Relaxed structures from a DFT study of Ge on Se's site in As2Se3 (C2/m)

They can include metastable forms and reference structures, such as a clean host or a free molecule. Learned potentials proposed many of the starting structures, and made any amorphous part.

A periodic cell (As40GeSe59, charge -1, atomic moments summing to 0.6 μB), relaxed in r2SCAN+rVV10:
100
Lattice="-13.6814 0 -0.0324 -6.0329 9.333 -9.487 -6.0329 -9.333 -9.487" pbc="T T T"
Se -13.857 0.004 -18.604
As -16.175 0.006 -17.65
Se -11.797 -1.875 -16.241
Se -18.67 -0.004 -16.229
Se -11.802 1.876 -16.229
Se -15.418 -1.866 -15.795
Se -15.429 1.864 -15.8
Ge -22.302 0.002 -15.64
As -10.839 -3.738 -14.875
As -17.642 -1.879 -14.858
As -17.656 1.879 -14.866
As -10.837 3.741 -14.872
As -10.998 -0.001 -14.726
As -21.134 -1.694 -13.903
As -21.125 1.703 -13.896
As -14.096 -3.744 -13.596
As -14.063 -0.013 -13.597
As -14.097 3.734 -13.596
Se -16.327 -3.763 -12.665
Se -9.533 -1.867 -12.685
Se -16.321 0.004 -12.67
Se -9.531 1.869 -12.688
Se -16.33 3.759 -12.667
Se -9.421 -5.623 -12.641
Se -9.413 5.628 -12.64
Se -19.998 -0.003 -12.491
Se -13.063 -5.597 -12.235
Se -19.905 -3.847 -12.192
Se -13.102 -1.883 -12.208
Se -13.104 1.874 -12.21
Se -19.898 3.842 -12.188
Se -13.072 5.596 -12.231
As -8.585 -3.743 -10.868
As -8.588 3.739 -10.864
As -8.685 -7.473 -10.787
As -15.542 -5.606 -10.779
As -15.557 -1.867 -10.822
As -8.674 -0.003 -10.84
As -15.558 1.858 -10.823
As -15.537 5.6 -10.784
As -8.684 7.468 -10.785
Se -11.017 -7.469 -9.818
Se -17.848 -5.629 -9.806
Se -11.02 -3.73 -9.816
Se -17.902 -1.88 -9.848
Se -11.004 -0.001 -9.85
Se -17.905 1.875 -9.848
Se -11.016 3.729 -9.814
Se -17.856 5.627 -9.796
Se -11.016 7.463 -9.817
Se -7.818 -5.576 -9.168
Se -14.686 -3.71 -9.175
Se -7.798 -1.854 -9.211
Se -14.691 0.002 -9.195
Se -7.797 1.856 -9.212
Se -14.684 3.718 -9.181
Se -7.815 5.582 -9.168
Se -14.613 -7.46 -9.136
Se -14.612 7.458 -9.143
As -10.163 -5.566 -8.219
As -17.036 -3.715 -8.239
As -10.138 -1.882 -8.235
As -17.024 0.003 -8.189
As -10.138 1.886 -8.233
As -17.037 3.721 -8.241
As -10.161 5.575 -8.217
As -16.885 -7.516 -8.088
As -16.887 7.518 -8.095
Se -12.631 -5.59 -6.758
Se -5.803 -3.733 -6.769
Se -12.614 -1.856 -6.8
Se -5.809 0 -6.758
Se -12.614 1.858 -6.801
Se -5.803 3.735 -6.775
Se -12.626 5.595 -6.757
Se -16.253 -1.852 -6.375
Se -16.256 1.847 -6.373
Se -16.232 -5.553 -6.309
Se -9.39 -3.73 -6.33
Se -9.369 -0.001 -6.31
Se -9.387 3.727 -6.329
Se -16.236 5.548 -6.309
As -11.629 -3.713 -5.414
As -4.788 -1.866 -5.398
As -11.601 0.003 -5.424
As -4.789 1.872 -5.397
As -11.628 3.718 -5.415
As -14.775 -3.719 -4.057
As -8.053 -1.864 -4.103
As -14.835 -0.003 -4.092
As -8.053 1.86 -4.099
As -14.783 3.715 -4.062
Se -3.412 0.003 -3.152
Se -10.271 -1.846 -3.139
Se -10.271 1.853 -3.131
Se -13.851 -1.804 -2.694
Se -7.016 0 -2.745
Se -13.855 1.803 -2.7
As -9.457 -0.002 -1.282
Se -11.758 -0.003 -0.226

A periodic cell (As40GeSe59, charge -2), relaxed in r2SCAN+rVV10:
100
Lattice="-13.6814 0 -0.0324 -6.0329 9.333 -9.487 -6.0329 -9.333 -9.487" pbc="T T T"
Se -13.882 -0.009 -18.591
As -16.199 0.023 -17.625
Se -18.688 -0.008 -16.196
Se -11.839 1.878 -16.166
Se -11.867 -1.879 -16.137
Se -15.45 -1.884 -15.79
Se -15.431 1.862 -15.792
Ge -22.347 0.056 -15.657
As -10.864 -3.744 -14.841
As -17.677 -1.888 -14.835
As -17.652 1.882 -14.835
As -10.885 3.756 -14.848
As -10.993 0.002 -14.651
As -21.143 -1.543 -14.048
As -21.112 1.912 -13.842
As -14.11 -3.764 -13.598
As -14.087 -0.003 -13.613
As -14.105 3.752 -13.599
Se -9.429 -5.649 -12.665
Se -16.347 -3.772 -12.675
Se -9.509 -1.859 -12.749
Se -16.347 -0.019 -12.709
Se -9.586 1.897 -12.699
Se -16.348 3.752 -12.704
Se -9.48 5.627 -12.635
Se -20.032 0.09 -12.525
Se -19.963 3.784 -12.263
Se -13.081 -5.616 -12.242
Se -13.128 -1.885 -12.214
Se -13.14 1.874 -12.206
Se -13.093 5.603 -12.228
Se -19.93 -3.889 -12.145
As -8.514 -3.752 -10.917
As -8.703 -0.003 -10.899
As -8.706 -7.478 -10.793
As -15.594 -5.625 -10.768
As -15.572 -1.87 -10.828
As -15.597 1.869 -10.822
As -8.69 3.751 -10.819
As -15.654 5.62 -10.755
As -8.73 7.472 -10.764
Se -17.931 -1.859 -9.859
Se -11.039 -0.021 -9.887
Se -17.939 5.542 -9.871
Se -11.037 -7.462 -9.825
Se -17.886 -5.593 -9.828
Se -11.067 -3.736 -9.815
Se -17.945 1.825 -9.849
Se -11.056 3.724 -9.814
Se -11.048 7.46 -9.802
Se -7.808 -1.857 -9.261
Se -7.839 -5.583 -9.167
Se -14.726 -3.698 -9.175
Se -14.705 0.007 -9.203
Se -7.844 1.845 -9.207
Se -14.75 3.707 -9.189
Se -14.648 -7.448 -9.084
Se -7.858 5.573 -9.146
Se -14.692 7.448 -9.074
As -17.095 -3.702 -8.291
As -10.175 -1.915 -8.3
As -17.125 3.758 -8.289
As -10.186 -5.538 -8.239
As -17.035 0.019 -8.182
As -10.161 1.839 -8.222
As -10.2 5.577 -8.182
As -16.89 -7.464 -7.987
As -16.905 7.59 -7.921
Se -5.852 -3.73 -6.763
Se -12.638 -1.859 -6.799
Se -5.831 0.003 -6.764
Se -12.65 1.845 -6.788
Se -12.656 -5.592 -6.73
Se -5.847 3.732 -6.747
Se -12.656 5.571 -6.744
Se -16.282 1.848 -6.35
Se -16.264 -5.527 -6.29
Se -9.406 -3.724 -6.335
Se -16.285 -1.856 -6.343
Se -9.396 0.004 -6.303
Se -9.418 3.704 -6.322
Se -16.264 5.543 -6.318
As -11.641 -3.716 -5.408
As -4.829 -1.868 -5.398
As -11.628 -0.013 -5.42
As -4.82 1.866 -5.393
As -11.66 3.696 -5.4
As -14.857 -3.7 -4.078
As -8.084 -1.861 -4.071
As -14.887 -0.023 -4.107
As -8.084 1.834 -4.084
As -14.786 3.708 -4.055
Se -10.32 -1.839 -3.125
Se -3.456 -0.012 -3.136
Se -10.309 1.844 -3.119
Se -13.876 -1.844 -2.712
Se -7.038 -0.013 -2.738
Se -13.87 1.762 -2.715
As -9.549 -0.004 -1.197
Se -11.801 0.024 -0.181

A periodic cell (As40GeSe59), relaxed in r2SCAN+rVV10:
100
Lattice="-13.6814 0 -0.0324 -6.0329 9.333 -9.487 -6.0329 -9.333 -9.487" pbc="T T T"
Se -13.928 0.065 -18.658
As -16.246 -0.032 -17.672
Se -11.923 1.94 -16.336
Se -11.91 -1.868 -16.237
Se -18.729 -0.015 -16.235
Se -15.458 -1.854 -15.808
Se -15.502 1.872 -15.814
Ge -22.546 -0.337 -15.276
As -10.832 -3.731 -14.858
As -17.701 -1.893 -14.911
As -10.88 3.734 -14.883
As -11.318 0.095 -14.819
As -17.725 1.853 -14.844
As -21.191 1.441 -13.991
As -14.124 -3.733 -13.617
As -20.623 -2.072 -13.635
As -14.111 0.003 -13.599
As -14.137 3.727 -13.581
Se -9.331 -1.787 -13.157
Se -9.527 -5.584 -12.734
Se -16.352 -3.769 -12.673
Se -16.379 -0.044 -12.66
Se -16.388 3.732 -12.659
Se -9.484 1.849 -12.609
Se -9.443 5.594 -12.64
Se -19.925 -0.082 -12.423
Se -13.108 -1.865 -12.253
Se -13.124 -5.599 -12.222
Se -13.154 1.869 -12.203
Se -19.925 3.879 -12.154
Se -13.126 5.582 -12.237
Se -19.896 -3.885 -12.129
As -8.515 3.723 -10.941
As -8.835 -7.511 -10.826
As -15.501 -5.612 -10.829
As -15.592 -1.866 -10.817
As -8.709 0.048 -10.795
As -15.636 1.844 -10.829
As -15.597 5.589 -10.782
As -8.707 7.418 -10.795
As -8.765 -3.745 -10.648
Se -17.97 1.804 -9.87
Se -11.131 -7.489 -9.815
Se -17.882 -5.704 -9.75
Se -11.106 -3.715 -9.764
Se -17.915 -1.95 -9.816
Se -11.042 0.009 -9.844
Se -11.065 3.721 -9.819
Se -17.92 5.639 -9.822
Se -11.056 7.435 -9.841
Se -14.684 -7.486 -9.204
Se -7.935 -5.547 -9.192
Se -14.674 -3.743 -9.178
Se -14.735 -0.011 -9.194
Se -7.807 1.801 -9.237
Se -14.759 3.711 -9.181
Se -7.826 5.631 -9.163
Se -7.868 -1.903 -9.092
Se -14.682 7.464 -9.142
As -17.054 -7.486 -8.282
As -10.217 1.938 -8.269
As -10.171 5.55 -8.254
As -16.981 -3.717 -8.156
As -17.071 0.022 -8.203
As -17.111 3.733 -8.248
As -10.305 -5.619 -8.137
As -10.196 -1.831 -8.126
As -16.966 7.448 -8.092
Se -5.815 -3.738 -6.755
Se -12.622 1.862 -6.809
Se -12.648 5.574 -6.803
Se -12.689 -5.611 -6.741
Se -12.668 -1.839 -6.732
Se -5.837 -0.013 -6.727
Se -5.85 3.726 -6.722
Se -16.262 5.536 -6.452
Se -16.285 1.856 -6.385
Se -9.393 3.724 -6.357
Se -16.274 -5.642 -6.263
Se -9.47 -3.752 -6.306
Se -16.272 -1.874 -6.346
Se -9.401 -0.017 -6.284
As -11.695 -3.713 -5.359
As -4.827 -1.869 -5.381
As -11.637 0.018 -5.373
As -4.814 1.873 -5.36
As -11.636 3.728 -5.436
As -14.8 -3.746 -4.071
As -8.113 -1.889 -4.14
As -14.911 0.006 -4.126
As -8.078 1.828 -4.133
As -14.905 3.694 -4.101
Se -10.346 -1.877 -3.186
Se -3.493 -0.012 -3.185
Se -10.296 1.851 -3.188
Se -7.071 -0.041 -2.784
Se -13.898 -1.777 -2.743
Se -13.939 1.849 -2.745
As -9.537 -0.031 -1.32
Se -11.858 0.002 -0.354

A periodic cell (As20GeSe29), relaxed in r2SCAN+rVV10:
50
Lattice="-0.8078 0 9.4708 6.8407 -9.333 0.0162 6.8407 9.333 0.0162" pbc="T T T"
Se 5.045 -5.645 0.314
Se 5.141 -1.877 0.277
Se 5.063 1.883 0.328
Se 4.955 5.611 0.33
Se 11.823 -0.057 0.362
As 2.868 -1.861 1.215
As 9.467 -3.732 1.338
As 2.784 1.842 1.28
As 9.554 3.766 1.299
As 9.508 0.017 1.39
Se 7.029 -7.548 2.704
Se 7.018 -3.793 2.73
Se 7.093 3.765 2.726
Se 7.067 7.465 2.736
Se 7.047 -0.004 2.789
Se 10.221 -1.89 3.221
Ge 3.342 0 3.249
Se 10.268 1.844 3.22
Se 3.376 3.658 3.216
Se 3.464 -3.715 3.25
As 7.942 -5.68 4.048
As 8.008 -1.927 4.127
As 8.047 1.886 4.111
As 8.039 5.625 4.075
As 0.992 -0.034 4.19
As 4.63 -1.466 5.011
As 4.879 1.989 5.416
As 4.938 -5.613 5.5
As 11.678 -0.01 5.485
As 4.811 5.631 5.46
Se 9.4 -3.775 6.31
Se 2.632 -1.827 6.285
Se 9.392 -0.003 6.315
Se 2.624 1.851 6.278
Se 9.499 3.726 6.343
Se 5.828 0.066 6.569
Se 5.842 3.841 6.836
Se 5.759 7.465 6.836
Se 5.783 -7.567 6.876
Se 5.817 -3.895 6.883
As 3.57 -3.741 8.066
As 3.4 0.029 8.062
As 10.115 -1.842 8.2
As 10.184 1.867 8.211
As 3.329 3.78 8.223
Se 1.118 -0.048 9.115
Se 7.855 -5.624 9.192
Se 7.795 -1.875 9.234
Se 7.832 1.91 9.247
Se 7.869 5.658 9.269

A periodic cell (As40GeSe59), relaxed in r2SCAN+rVV10:
100
Lattice="-13.6814 0 -0.0324 -6.0329 9.333 -9.487 -6.0329 -9.333 -9.487" pbc="T T T"
Se -13.86 -0.039 -18.664
As -16.177 0.02 -17.689
Se -11.838 -1.895 -16.3
Se -18.673 -0.006 -16.271
Se -11.847 1.845 -16.288
Se -15.434 -1.871 -15.814
Ge -22.367 -0.043 -15.765
Se -15.42 1.853 -15.818
As -10.831 -3.719 -14.911
As -17.661 -1.878 -14.886
As -17.66 1.877 -14.932
As -10.857 3.703 -14.931
As -11.046 -0.03 -14.806
As -21.115 -1.506 -13.997
As -14.088 -3.736 -13.62
As -14.072 -0.017 -13.618
As -20.884 1.961 -13.641
As -14.098 3.709 -13.626
Se -9.391 -5.619 -12.685
Se -16.322 -3.752 -12.685
Se -9.458 -1.849 -12.704
Se -16.319 0.016 -12.669
Se -9.453 1.862 -12.731
Se -16.324 3.757 -12.668
Se -9.477 5.591 -12.689
Se -19.924 0.055 -12.442
Se -13.062 -5.599 -12.26
Se -19.863 -3.902 -12.182
Se -13.096 -1.885 -12.231
Se -13.092 1.856 -12.242
Se -19.893 3.816 -12.248
Se -13.085 5.577 -12.246
As -8.477 -3.739 -10.93
As -8.666 -0.009 -10.882
As -8.671 -7.47 -10.847
As -15.514 -5.602 -10.834
As -15.547 -1.872 -10.839
As -15.536 1.842 -10.829
As -8.698 3.739 -10.784
As -15.49 5.576 -10.843
As -8.717 7.466 -10.812
Se -11.01 -7.471 -9.863
Se -17.849 -5.647 -9.865
Se -17.894 -1.897 -9.862
Se -10.979 -0.015 -9.88
Se -11.008 -3.74 -9.843
Se -17.887 1.898 -9.843
Se -11.027 3.726 -9.811
Se -17.851 5.661 -9.789
Se -11.035 7.464 -9.822
Se -14.629 -7.475 -9.2
Se -7.809 -5.617 -9.207
Se -14.678 -3.726 -9.199
Se -7.761 -1.88 -9.249
Se -14.684 -0.003 -9.21
Se -7.802 1.871 -9.2
Se -14.644 3.722 -9.208
Se -7.83 5.574 -9.198
Se -14.611 7.468 -9.201
As -10.151 -5.565 -8.281
As -17.021 -3.736 -8.255
As -10.119 -1.933 -8.307
As -16.901 7.519 -8.27
As -16.937 -7.48 -8.233
As -17.026 -0.006 -8.212
As -10.12 1.832 -8.206
As -16.972 3.718 -8.212
As -10.177 5.596 -8.189
Se -12.637 -5.597 -6.813
Se -5.808 -3.752 -6.794
Se -12.604 -1.872 -6.843
Se -5.789 0.003 -6.765
Se -12.604 1.836 -6.821
Se -5.758 3.73 -6.788
Se -12.62 5.588 -6.789
Se -16.248 -5.642 -6.373
Se -9.379 -3.747 -6.368
Se -16.251 -1.883 -6.399
Se -16.229 1.854 -6.397
Se -9.357 -0.005 -6.337
Se -9.393 3.723 -6.341
Se -16.229 5.597 -6.336
As -11.624 -3.729 -5.472
As -11.6 -0.029 -5.454
As -4.79 -1.884 -5.411
As -4.759 1.873 -5.389
As -11.635 3.705 -5.436
As -8.038 -1.877 -4.159
As -8.041 1.864 -4.15
As -14.887 -3.715 -4.148
As -14.859 -0.025 -4.145
As -14.75 3.728 -4.089
Se -10.25 -1.871 -3.202
Se -3.433 -0.019 -3.206
Se -10.264 1.854 -3.178
Se -13.883 -1.877 -2.784
Se -7.015 -0.002 -2.793
Se -13.853 1.76 -2.761
As -9.447 0.009 -1.39
Se -11.78 -0.034 -0.367

A periodic cell (As20GeSe29), relaxed in r2SCAN+rVV10:
50
Lattice="-0.8078 0 9.4708 6.8407 -9.333 0.0162 6.8407 9.333 0.0162" pbc="T T T"
Se 11.784 0.024 0.345
Se 5.143 1.92 0.274
Se 4.988 5.647 0.28
Se 4.941 -5.66 0.37
Se 4.959 -1.864 0.396
As 2.622 -1.777 1.101
As 2.854 1.875 1.214
As 9.495 -3.811 1.329
As 9.441 3.731 1.34
As 9.484 -0.059 1.434
Se 6.99 3.796 2.737
Se 6.857 7.552 2.713
Se 7.094 -7.55 2.802
Se 7.093 -3.808 2.789
Se 7.054 -0.006 2.85
Se 10.277 -1.858 3.233
Se 10.211 1.934 3.23
Se 3.471 3.664 3.199
Se 3.255 -3.373 3.27
Ge 3.305 -0.444 3.344
As 7.782 5.716 4.032
As 8.074 -5.679 4.114
As 8.066 -1.916 4.165
As 0.939 -0.065 4.24
As 8.02 1.927 4.176
As 4.66 1.25 4.932
As 4.839 -5.631 5.502
As 5.004 -2.073 5.528
As 11.607 0.003 5.465
As 4.888 5.608 5.494
Se 2.706 1.769 6.209
Se 9.449 -3.744 6.299
Se 9.328 0.039 6.279
Se 9.423 3.807 6.31
Se 2.708 -1.891 6.351
Se 5.889 -0.078 6.598
Se 5.721 -7.493 6.848
Se 5.793 3.881 6.884
Se 5.7 7.555 6.869
Se 5.883 -3.912 6.971
As 3.379 -0.028 8.014
As 3.605 3.706 8.057
As 10.106 -1.886 8.213
As 10.091 1.843 8.233
As 3.337 -3.786 8.257
Se 1.083 0.081 8.935
Se 7.825 5.611 9.117
Se 7.829 -5.723 9.33
Se 7.764 -1.9 9.299
Se 7.767 1.91 9.286

A periodic cell (As40GeSe59), relaxed in r2SCAN+rVV10:
100
Lattice="-13.6814 0 -0.0324 -6.0329 9.333 -9.487 -6.0329 -9.333 -9.487" pbc="T T T"
Se -13.886 0.004 -18.684
As -16.203 -0.023 -17.69
Se -11.965 -1.836 -16.32
Se -18.698 -0.002 -16.271
Se -11.791 1.832 -16.259
Se -15.452 -1.853 -15.792
Se -15.46 1.852 -15.808
Ge -22.321 -0.361 -15.678
As -10.966 -3.648 -14.97
As -17.695 -1.871 -14.919
As -17.695 1.869 -14.889
As -10.782 3.687 -14.883
As -11.055 -0.047 -14.8
As -21.163 1.34 -14.001
As -14.128 -3.701 -13.614
As -14.067 -0.023 -13.614
As -14.089 3.722 -13.635
As -20.831 -2.007 -13.506
Se -9.469 -5.547 -12.662
Se -9.481 1.773 -12.709
Se -16.324 3.729 -12.711
Se -9.419 5.618 -12.745
Se -16.339 -3.733 -12.649
Se -9.416 -1.898 -12.592
Se -16.314 -0.002 -12.646
Se -19.895 -0.045 -12.401
Se -13.089 5.614 -12.286
Se -13.116 -5.573 -12.228
Se -13.097 -1.874 -12.237
Se -13.107 1.87 -12.231
Se -19.912 3.857 -12.184
Se -19.85 -3.875 -12.12
As -8.486 3.706 -10.943
As -15.509 5.607 -10.886
As -8.71 7.461 -10.868
As -8.728 -7.463 -10.802
As -15.453 -5.574 -10.818
As -15.561 -1.846 -10.816
As -8.688 -0.033 -10.841
As -15.52 1.862 -10.844
As -8.676 -3.76 -10.725
Se -10.996 0.001 -9.859
Se -17.892 5.631 -9.95
Se -11.057 7.464 -9.873
Se -11.041 -7.464 -9.828
Se -11.018 -3.723 -9.79
Se -17.886 -1.875 -9.811
Se -17.884 1.936 -9.825
Se -11.047 3.736 -9.834
Se -17.852 -5.722 -9.727
Se -7.842 5.623 -9.255
Se -14.614 -7.473 -9.241
Se -14.641 -3.728 -9.19
Se -14.657 0.019 -9.198
Se -7.774 1.926 -9.231
Se -14.666 3.768 -9.231
Se -14.711 7.487 -9.23
Se -7.836 -5.633 -9.125
Se -7.797 -1.86 -9.147
As -17.062 7.517 -8.403
As -16.929 -7.52 -8.264
As -10.131 1.964 -8.293
As -17.017 3.781 -8.315
As -10.197 5.566 -8.306
As -10.183 -5.613 -8.163
As -16.983 -3.739 -8.173
As -10.128 -1.835 -8.175
As -16.988 0.023 -8.178
Se -12.642 -5.589 -6.769
Se -12.609 -1.833 -6.798
Se -12.623 1.867 -6.831
Se -5.811 3.785 -6.822
Se -12.664 5.619 -6.827
Se -5.741 -3.751 -6.738
Se -5.756 0.03 -6.742
Se -16.202 -5.641 -6.357
Se -16.209 -1.85 -6.392
Se -16.237 1.93 -6.382
Se -9.402 3.769 -6.368
Se -9.402 -3.741 -6.324
Se -9.355 0.018 -6.316
Se -16.33 5.894 -6.331
As -11.654 3.75 -5.49
As -11.651 -3.706 -5.418
As -4.733 -1.86 -5.366
As -11.599 0.042 -5.429
As -4.777 1.932 -5.411
As -8.058 -1.854 -4.209
As -14.885 0.03 -4.171
As -8.041 1.892 -4.188
As -14.77 -3.739 -4.102
As -14.875 3.744 -4.108
Se -10.278 -1.85 -3.238
Se -3.459 0.051 -3.239
Se -10.253 1.891 -3.238
Se -13.89 -1.763 -2.767
Se -7.049 0.01 -2.839
Se -13.886 1.878 -2.812
As -9.49 0.021 -1.453
Se -11.835 0.074 -0.501

A periodic cell (As20GeSe29), relaxed in r2SCAN+rVV10:
50
Lattice="-0.8078 0 9.4708 6.8407 -9.333 0.0162 6.8407 9.333 0.0162" pbc="T T T"
Se 5.018 -5.724 0.277
Se 5.017 -1.91 0.307
Se 11.794 -0.053 0.284
Se 5.108 1.91 0.295
Se 4.957 5.614 0.256
As 2.662 -1.843 0.941
As 9.51 3.777 1.116
As 2.815 1.821 1.241
As 9.449 -3.736 1.392
As 9.49 0.04 1.406
Se 7.108 -7.62 2.722
Se 7.038 3.793 2.698
Se 6.819 7.478 2.687
Se 7.069 -3.826 2.754
Se 7.079 0.011 2.819
Se 10.241 -1.887 3.223
Se 10.273 1.894 3.166
Se 3.429 3.637 3.191
Se 3.283 -3.341 3.267
Ge 3.275 -0.613 3.255
As 7.8 5.688 4.017
As 8.03 -5.729 4.076
As 8.098 1.946 4.117
As 8.018 -1.912 4.152
As 0.921 -0.147 4.177
As 4.83 -1.546 5.146
As 11.605 -0.04 5.42
As 4.906 1.968 5.353
As 4.72 5.616 5.408
As 5.045 -5.608 5.482
Se 9.324 -0.011 6.237
Se 2.661 1.762 6.187
Se 9.576 3.765 6.213
Se 9.324 -3.816 6.292
Se 2.762 -1.875 6.354
Se 5.887 0.119 6.623
Se 5.752 -7.609 6.836
Se 5.781 3.811 6.792
Se 5.669 7.446 6.794
Se 5.941 -3.976 6.936
As 3.565 -3.761 8.033
As 3.424 0.014 8.006
As 10.189 1.839 8.133
As 10.046 -1.872 8.193
As 3.372 3.75 8.207
Se 1.098 0.054 8.903
Se 7.88 5.503 8.907
Se 7.809 1.912 9.228
Se 7.858 -5.739 9.29
Se 7.742 -1.902 9.285

A periodic cell (As20GeSe29), relaxed in HSE06:
50
Lattice="-0.8078 0 9.4708 6.8407 -9.333 0.0162 6.8407 9.333 0.0162" pbc="T T T"
Se 5.103 1.823 0.213
Se 4.843 -5.549 0.287
Se 11.764 0.119 0.274
Se 5.076 5.698 0.275
Se 5.01 -1.896 0.539
As 2.715 1.95 1.163
As 9.613 -3.764 1.291
As 9.323 3.754 1.319
As 9.504 0.044 1.372
As 2.822 -1.827 1.592
Se 7.082 -7.414 2.6
Se 7.159 -3.746 2.674
Se 7.082 0.023 2.807
Se 7.035 3.773 2.811
Se 7.001 7.531 2.848
Se 3.376 -3.79 3.085
Se 10.233 1.91 3.146
Se 10.308 -1.822 3.259
Se 3.476 3.677 3.282
Ge 3.177 -0.327 3.779
As 8.066 -5.591 4.012
As 8.085 -1.867 4.061
As 0.766 0.162 4.183
As 8.077 1.907 4.157
As 8.029 5.647 4.154
As 4.687 1.368 4.976
As 5.185 -2.118 5.352
As 11.631 0.061 5.444
As 4.92 5.679 5.418
As 4.849 -5.621 5.502
Se 2.807 -1.791 5.762
Se 9.424 3.818 6.199
Se 9.522 -3.737 6.305
Se 9.36 0.013 6.268
Se 2.765 1.826 6.341
Se 5.896 -0.127 6.501
Se 5.815 3.939 6.801
Se 5.781 7.594 6.76
Se 5.702 -7.468 6.866
Se 5.881 -3.859 6.896
As 3.643 3.772 7.93
As 9.994 1.819 8.125
As 10.189 -1.893 8.222
As 3.394 0.082 8.208
As 3.247 -3.687 8.43
Se 1.128 0.096 9.126
Se 7.733 1.759 9.191
Se 7.804 5.642 9.249
Se 7.891 -5.612 9.27
Se 7.893 -1.972 9.251

A periodic cell (As20GeSe29, charge -1, net moment 1 μB), relaxed in HSE06:
50
Lattice="-0.8078 0 9.4708 6.8407 -9.333 0.0162 6.8407 9.333 0.0162" pbc="T T T"
Se 4.997 -5.609 0.26
Se 5.095 -1.873 0.299
Se 11.803 0.002 0.349
Se 5.097 1.871 0.301
Se 4.999 5.611 0.264
As 9.533 -3.747 1.236
As 9.532 3.75 1.234
As 2.901 -1.821 1.409
As 9.541 0.002 1.368
As 2.899 1.828 1.406
Se 7.151 -7.489 2.75
Se 7.096 -3.774 2.719
Se 7.097 3.772 2.72
Se 7.044 -0.001 2.777
Se 7.151 7.488 2.751
Se 3.476 -3.756 3.227
Se 10.251 -1.84 3.185
Se 10.252 1.835 3.185
Se 3.475 3.753 3.228
Ge 3.474 0 3.352
As 8.066 -5.613 4.068
As 8.049 -1.89 4.072
As 8.051 1.889 4.073
As 8.067 5.612 4.068
As 1.102 -0.001 4.222
As 4.622 -1.667 5.171
As 4.626 1.666 5.17
As 4.886 -5.618 5.464
As 11.739 -0.002 5.47
As 4.888 5.615 5.466
Se 9.463 -3.72 6.319
Se 2.54 -1.828 6.303
Se 9.453 -0.003 6.297
Se 2.544 1.83 6.303
Se 9.461 3.715 6.315
Se 5.76 -0.002 6.536
Se 5.784 -3.833 6.731
Se 5.786 3.831 6.733
Se 5.792 -7.522 6.838
Se 5.794 7.52 6.839
As 3.399 -3.758 8.119
As 3.405 3.754 8.119
As 10.157 -1.855 8.167
As 3.394 -0.001 8.185
As 10.155 1.849 8.166
Se 7.937 -5.612 9.209
Se 7.861 -1.889 9.175
Se 7.86 1.88 9.176
Se 7.935 5.604 9.207
Se 1.168 0 9.28

A periodic cell (As20GeSe29), relaxed in DD-RSH-CAM:
50
Lattice="-0.8078 0 9.4708 6.8407 -9.333 0.0162 6.8407 9.333 0.0162" pbc="T T T"
Se 5.091 1.814 0.23
Se 4.862 -5.559 0.281
Se 11.774 0.114 0.264
Se 5.086 5.695 0.268
Se 5.015 -1.89 0.52
As 2.704 1.935 1.162
As 9.628 -3.742 1.298
As 9.342 3.754 1.346
As 9.494 0.034 1.365
As 2.802 -1.814 1.559
Se 7.056 -7.403 2.595
Se 7.162 -3.745 2.684
Se 7.099 0.021 2.816
Se 7.055 3.777 2.805
Se 7.009 7.524 2.809
Se 3.39 -3.77 3.091
Se 10.321 -1.838 3.236
Se 10.251 1.918 3.16
Se 3.48 3.655 3.282
Ge 3.195 -0.286 3.767
As 8.06 -5.594 4.025
As 8.097 -1.868 4.082
As 8.037 5.656 4.148
As 0.747 0.153 4.175
As 8.087 1.91 4.173
As 4.665 1.419 5.003
As 5.19 -2.073 5.359
As 11.63 0.056 5.431
As 4.919 5.634 5.422
As 4.843 -5.606 5.492
Se 2.802 -1.783 5.76
Se 9.414 3.822 6.213
Se 9.51 -3.752 6.302
Se 9.349 -0.001 6.265
Se 2.72 1.825 6.351
Se 5.881 -0.094 6.545
Se 5.818 3.911 6.808
Se 5.772 7.584 6.761
Se 5.696 -7.466 6.86
Se 5.883 -3.844 6.898
As 3.612 3.748 7.962
As 10.007 1.833 8.135
As 10.2 -1.882 8.191
As 3.404 0.049 8.207
As 3.251 -3.714 8.395
Se 1.112 0.069 9.134
Se 7.909 -5.622 9.238
Se 7.731 1.773 9.202
Se 7.807 5.63 9.244
Se 7.893 -1.96 9.258

A periodic cell (As20GeSe29, charge -1, net moment 1 μB), relaxed in DD-RSH-CAM:
50
Lattice="-0.8078 0 9.4708 6.8407 -9.333 0.0162 6.8407 9.333 0.0162" pbc="T T T"
Se 5 -5.613 0.259
Se 5.098 -1.872 0.294
Se 11.807 0.002 0.344
Se 5.099 1.87 0.297
Se 5.002 5.615 0.262
As 9.529 -3.744 1.244
As 9.528 3.747 1.243
As 2.891 -1.823 1.405
As 9.532 0.001 1.368
As 2.889 1.829 1.404
Se 7.1 -3.775 2.72
Se 7.101 3.772 2.721
Se 7.155 -7.487 2.75
Se 7.048 -0.001 2.776
Se 7.156 7.485 2.751
Se 3.484 -3.757 3.231
Se 10.258 -1.843 3.191
Se 10.26 1.839 3.19
Se 3.483 3.754 3.231
Ge 3.479 0 3.35
As 8.068 -5.613 4.078
As 8.053 -1.89 4.084
As 8.055 1.889 4.084
As 8.07 5.611 4.079
As 1.1 -0.001 4.233
As 4.625 -1.675 5.162
As 4.63 1.675 5.162
As 4.884 -5.612 5.456
As 11.742 -0.002 5.457
As 4.886 5.608 5.458
Se 9.457 -3.721 6.312
Se 2.534 -1.833 6.294
Se 9.447 -0.003 6.285
Se 2.539 1.835 6.294
Se 9.454 3.716 6.308
Se 5.756 -0.002 6.543
Se 5.784 -3.833 6.743
Se 5.786 3.831 6.744
Se 5.789 -7.52 6.836
Se 5.791 7.518 6.837
As 3.402 -3.756 8.12
As 3.407 3.752 8.12
As 10.161 -1.854 8.162
As 3.399 0 8.177
As 10.159 1.848 8.162
Se 7.93 -5.611 9.21
Se 7.857 -1.884 9.179
Se 7.856 1.877 9.18
Se 7.928 5.604 9.209
Se 1.16 0 9.281
